Crystal record: GeSSe (Pmn21)

This crystal was modelled from SnSSe (Pmn21) by replacing Sn by Ge.

Method
We optimised the atoms and lattice with plane-wave r2SCAN+D3(BJ) in our DFT code, keeping the symmetry. We then ran the hybrid HSE06+D3(BJ) (VASP) and mTASK (VASP) on the result. For comparison we relaxed it with rVV10 (our DFT code).

Computing times, on virtual CPUs of a shared AMD EPYC server
Method | k-points | One run
r2SCAN+D3(BJ) (our DFT code) | 8×5×3 | 1.8 min on 1 CPU
rVV10 (our DFT code) | 8×5×3 | 74 s on 1 CPU
r2SCAN+rVV10 (VASP) | 8×5×3 | not given
mTASK (VASP) | 8×5×3 | not given
HSE06+D3(BJ) (VASP) | 4×3×2 | not given
One run is the wall time to compute the 12-atom cell from scratch, at fixed geometry with those k-points, plus any analysis of its bands, orbitals and charges, which differs between methods.

The formation energy's elemental references include the S8 molecule. mTASK is a more strongly nonlocal form of the meta-GGA TASK, made for the gaps of low-dimensional materials. The density of states is a broadened average over interpolated bands, and can be 20% or more from the value at the Fermi level itself.

Properties
Property | Method and value
Band gap (eV) | r2SCAN+D3(BJ) gives 0.09, HSE06+D3(BJ) gives 0.51, rVV10 gives 0.00, mTASK gives 0.61
Formation energy (eV/atom) | r2SCAN+D3(BJ) gives −0.257, rVV10 gives −0.179
Volume per atom (Å³) | r2SCAN+D3(BJ) gives 21.33, rVV10 gives 22.02
Bulk modulus (GPa) | rVV10 gives 39
Density of states within 0.4 eV of E_F (states/eV per atom) | rVV10 gives 0.32
Shear modulus (GPa) | rVV10 gives 18
Highest phonon at Γ (cm⁻¹) | r2SCAN+D3(BJ) gives 369, rVV10 gives 323

Stability
At 0 K, r2SCAN+D3(BJ) finds no imaginary vibration at the zone centre.

Structure
The crystal is orthorhombic (Pmn21). Its primitive cell in extended XYZ format, in Å:
12
Lattice="3.5081 0 0 0 6.0525 0 0 0 12.0558" pbc="T T T"
S 0 0.542 7.388
S 1.754 5.511 1.36
S 0 4.527 10.695
S 1.754 1.525 4.667
Se 0 2.495 1.505
Se 1.754 3.558 7.533
Se 0 4.569 4.52
Se 1.754 1.484 10.548
Ge 0 0.447 12.053
Ge 1.754 5.606 6.025
Ge 0 2.517 6.031
Ge 1.754 3.536 0.003